Relaxed structures: Ti2Se3

One point defect at a time was put into Ti2Se3: Ti vacancy (site 2 of 2); Se vacancy (3-fold site); Ti interstitial. The perfect cell has 30 atoms. Its lattice was held, and the atoms relaxed.

A neutral Ti vacancy (site 2 of 2) in Ti2Se3 (P21/m), 30-atom cell, relaxed in r2SCAN:
29
Lattice="-6.4962 3.608 0.0164 6.4962 7.2159 -0.0164 2.2507 -3.608 -8.8014" pbc="T T T"
Se 0.66 -0.918 -8.789
Se 7.1 2.692 -8.792
Se 3.846 4.509 -8.801
Ti 2.724 2.656 -7.447
Ti 2.738 6.37 -7.439
Ti 2.742 -0.912 -7.347
Se 4.911 2.721 -5.975
Se 4.917 6.302 -5.991
Se -1.581 2.702 -5.897
Se 1.692 0.903 -5.826
Se 1.68 4.517 -5.812
Se 1.67 8.111 -5.826
Ti -0.665 0.876 -4.403
Ti 2.947 2.685 -4.393
Ti -0.706 4.505 -4.404
Ti 5.843 4.532 -4.399
Ti 2.96 6.341 -4.395
Se 0.582 -0.905 -2.966
Se 0.6 2.711 -2.985
Se 0.606 6.308 -2.984
Se -2.623 0.894 -2.884
Se -2.627 4.542 -2.861
Se 3.842 4.512 -2.847
Ti -0.546 0.835 -1.416
Ti -0.567 4.508 -1.371
Ti -0.487 8.176 -1.369
Se -4.906 4.533 0.009
Se 1.578 4.487 -0.01
Se -1.625 6.339 -0.003

A neutral Ti vacancy (site 2 of 2) in Ti2Se3 (P21/m), 30-atom cell, relaxed in PBEsol:
29
Lattice="-6.3376 3.502 0.0057 6.3376 7.004 -0.0057 2.1815 -3.502 -8.7595" pbc="T T T"
Se 0.541 -0.896 -8.729
Se 0.521 2.648 -8.741
Se 6.839 2.617 -8.724
Ti 2.649 -0.889 -7.367
Ti 2.627 2.571 -7.433
Ti 2.634 6.195 -7.428
Se 4.791 2.64 -5.979
Se 4.792 6.116 -5.986
Se -1.573 2.626 -5.878
Se 1.617 0.855 -5.811
Se 1.597 4.387 -5.828
Se 1.592 7.892 -5.807
Ti -0.638 0.853 -4.391
Ti 2.863 2.629 -4.37
Ti -0.663 4.39 -4.382
Ti 5.687 4.384 -4.378
Ti 2.871 6.134 -4.367
Se 0.611 -0.882 -2.933
Se -2.581 0.893 -2.866
Se 0.615 2.629 -2.936
Se 0.616 6.128 -2.93
Se -2.586 4.38 -2.849
Se 3.742 4.378 -2.784
Ti -0.511 0.821 -1.372
Ti -0.541 4.366 -1.335
Ti -0.452 7.934 -1.319
Se -4.708 4.398 -0.033
Se 1.609 4.358 -0.044
Se 1.627 7.879 -0.008

A neutral Se vacancy (3-fold site) in Ti2Se3 (P21/m), 30-atom cell, relaxed in r2SCAN:
29
Lattice="-6.4962 3.608 0.0164 6.4962 7.2159 -0.0164 2.2507 -3.608 -8.8014" pbc="T T T"
Se 0.594 -0.894 -8.76
Se 7.083 2.706 -8.778
Ti 2.742 -0.909 -7.458
Ti 2.721 6.325 -7.437
Ti 2.928 2.697 -7.17
Se -1.549 2.722 -6.043
Se 5.046 2.704 -5.986
Se 4.886 6.3 -5.997
Se 1.654 0.917 -5.801
Se 1.665 4.485 -5.771
Se 1.651 8.129 -5.8
Ti -0.787 0.913 -4.439
Ti -3.472 2.696 -4.425
Ti 3.065 2.686 -4.407
Ti -0.691 4.483 -4.392
Ti 5.799 4.527 -4.398
Ti 2.936 6.346 -4.393
Se 0.64 -0.833 -3.054
Se 0.651 2.635 -3.05
Se 0.49 6.315 -2.898
Se -2.698 0.913 -2.79
Se -2.636 4.505 -2.775
Se 3.831 4.501 -2.789
Ti -0.438 4.208 -1.521
Ti -0.455 8.421 -1.521
Ti -0.522 0.902 -1.394
Se -4.894 4.501 -0.004
Se 1.499 4.575 -0.016
Se 1.471 8.058 -0.006

A neutral Se vacancy (3-fold site) in Ti2Se3 (P21/m), 30-atom cell, relaxed in PBEsol:
29
Lattice="-6.3376 3.502 0.0057 6.3376 7.004 -0.0057 2.1815 -3.502 -8.7595" pbc="T T T"
Se 0.486 -0.862 -8.689
Se 6.819 2.616 -8.704
Ti 2.646 -0.889 -7.47
Ti 2.625 6.142 -7.456
Ti 2.78 2.624 -7.264
Se -1.529 2.645 -6.02
Se 4.873 2.632 -6.016
Se 4.75 6.108 -5.98
Se 1.568 0.881 -5.815
Se 1.576 4.363 -5.799
Se 1.586 7.888 -5.786
Ti -0.738 0.873 -4.418
Ti 2.946 2.617 -4.402
Ti -3.407 2.664 -4.39
Ti -0.686 4.395 -4.378
Ti 5.644 4.365 -4.375
Ti 2.848 6.103 -4.346
Se 0.636 -0.83 -2.985
Se 0.641 2.579 -2.991
Se 0.523 6.128 -2.867
Se -2.624 0.884 -2.768
Se 3.731 4.34 -2.727
Se -2.587 4.407 -2.73
Ti -0.438 4.133 -1.43
Ti -0.444 8.118 -1.43
Ti -0.482 0.877 -1.328
Se -4.685 4.369 -0.034
Se 1.575 4.42 -0.045
Se 1.564 7.845 -0.038

A neutral Ti interstitial in Ti2Se3 (P21/m), 30-atom cell, relaxed in r2SCAN:
31
Lattice="-6.4962 3.608 0.0164 6.4962 7.2159 -0.0164 2.2507 -3.608 -8.8014" pbc="T T T"
Se 3.974 0.832 -8.78
Se 0.671 2.697 -8.758
Se 3.993 4.592 -8.741
Ti 2.735 -0.866 -7.474
Ti 2.802 2.704 -7.478
Ti 2.701 6.28 -7.487
Se -1.605 2.661 -5.977
Se 4.933 2.708 -5.951
Se 4.918 6.37 -6.044
Se 1.65 0.917 -5.831
Se 1.671 4.5 -5.82
Se 1.662 8.12 -5.824
Ti -0.715 0.881 -4.365
Ti 2.948 2.688 -4.407
Ti -3.567 2.756 -4.409
Ti -0.739 4.401 -4.414
Ti 5.74 4.647 -4.445
Ti 3.014 6.293 -4.434
Se 0.552 6.307 -3.07
Se 0.589 -0.907 -2.967
Se 0.604 2.702 -2.971
Se -2.709 0.929 -2.8
Se -2.65 4.511 -2.795
Se 3.838 4.493 -2.789
Ti -0.414 4.564 -1.356
Ti 2.434 6.34 -1.365
Ti -0.515 0.921 -1.325
Ti -0.351 8.012 -1.334
Se 4.833 6.253 -0.055
Se -1.617 2.741 -0.009
Se -4.908 4.504 -0.007

A neutral Ti interstitial in Ti2Se3 (P21/m), 30-atom cell, relaxed in PBEsol:
31
Lattice="-6.3376 3.502 0.0057 6.3376 7.004 -0.0057 2.1815 -3.502 -8.7595" pbc="T T T"
Se 0.525 -0.835 -8.753
Se 3.917 0.774 -8.734
Se 0.557 2.622 -8.691
Se 6.836 2.559 -8.738
Se 3.933 4.489 -8.699
Ti 2.631 -0.869 -7.475
Ti 2.703 2.627 -7.491
Ti 2.611 6.122 -7.464
Se -1.576 2.578 -5.995
Se 4.801 2.624 -5.972
Se 4.797 6.188 -6.046
Se 1.573 0.891 -5.847
Se 1.595 4.363 -5.817
Se 1.588 7.884 -5.806
Ti -0.679 0.861 -4.364
Ti 2.863 2.599 -4.386
Ti -3.49 2.692 -4.388
Ti -0.735 4.276 -4.409
Ti 5.601 4.493 -4.43
Ti 2.938 6.103 -4.403
Se 0.54 6.125 -3.045
Se 0.592 -0.88 -2.921
Se 0.603 2.625 -2.925
Se -2.631 0.925 -2.776
Se 3.75 4.337 -2.748
Se -2.589 4.386 -2.747
Ti 2.416 6.15 -1.361
Ti -0.5 0.874 -1.273
Ti -0.389 4.447 -1.309
Ti -0.346 7.782 -1.293
Se -4.709 4.371 -0.051
